Relaxed structures: NiGa

Biaxial strain was applied to NiGa in the (110) plane. Positive strain is tensile. The atoms and the rest of the lattice relaxed, so that the only stress is the imposed one.

NiGa (Pm-3m), -1% biaxial strain in the (110) plane, relaxed in PBEsol (VASP):
{"group": "Cmmm", "cell": {"a": 4.023, "b": 4.101, "c": 2.844}, "sites": [["Ga", "2a", 0, 0, 0], ["Ni", "2c", 0, 0.5, 0.5]]}

NiGa (Pm-3m), -2% biaxial strain in the (110) plane, relaxed in PBEsol (VASP):
{"group": "Cmmm", "cell": {"a": 3.982, "b": 4.139, "c": 2.816}, "sites": [["Ga", "2a", 0, 0, 0], ["Ni", "2c", 0, 0.5, 0.5]]}

NiGa (Pm-3m), -3% biaxial strain in the (110) plane, relaxed in PBEsol (VASP):
{"group": "Cmmm", "cell": {"a": 3.941, "b": 4.179, "c": 2.787}, "sites": [["Ga", "2a", 0, 0, 0], ["Ni", "2c", 0, 0.5, 0.5]]}

NiGa (Pm-3m), -3% biaxial strain in the (110) plane, other dimensions held, relaxed in PBEsol (VASP):
{"group": "Cmmm", "cell": {"a": 3.941, "b": 4.063, "c": 2.787}, "sites": [["Ga", "2a", 0, 0, 0], ["Ni", "2c", 0, 0.5, 0.5]]}
